Trigonal Li4AgInGe2 from first principles

The starting structure is that of Li2CdPb (Fm-3m), with Pb replaced by Ge and Cd replaced by equal parts of Ag and In in one ordered arrangement.

Method
PBEsol: plane-wave DFT (VASP), gave the structure
PET-OMat-S: machine-learned potential, relaxed for itself

Computing times, on virtual CPUs of a shared server
Method | k-points | One run
PBEsol (VASP) | 10×10×10 | 4.1 min on 2 CPUs
TPSS (VASP) | 10×10×10 | 3.8 min on 2 CPUs
PET-OMat-S | n/a | under 1 s on 1 CPU
One run is the wall time to compute the 8-atom cell from scratch, at fixed geometry with those k-points, plus any analysis of its bands, orbitals and charges, which differs between methods.

A machine-learned potential finds that this structure, once disturbed, distorts and gains at least 23 meV per atom. The density of states is a broadened average over interpolated bands, and can be 20% or more from the value at the Fermi level itself.

Structure
The crystal is trigonal (R-3m). Its primitive cell in POSCAR format:
Li4AgInGe2
1.0
-4.4435 0 0
2.2218 -3.8482 0
2.2218 1.2827 7.2875
Li Ge Ag In
4 2 1 1
Direct
0.2551 0.1276 0.3827
0.7573 0.3786 0.1359
0.2427 0.6214 0.8641
0.7449 0.8724 0.6173
0.5016 0.7508 0.2524
0.4984 0.2492 0.7476
0 0.5 0.5
0 0 0

Properties
Method | Formation energy (eV/atom) | Volume per atom (Å³) | Bulk modulus (GPa) | Density of states at E_F (states/eV per atom)
PBEsol | −0.264 | 15.58 | n/a | 0.32
PET-OMat-S | −0.263 | 16.31 | 43 | n/a

It has no band gap in PBEsol.

Stability
At 0 K, PET-OMat-S finds it unstable, with imaginary vibration in a supercell of 64 atoms (down to 45i cm⁻¹).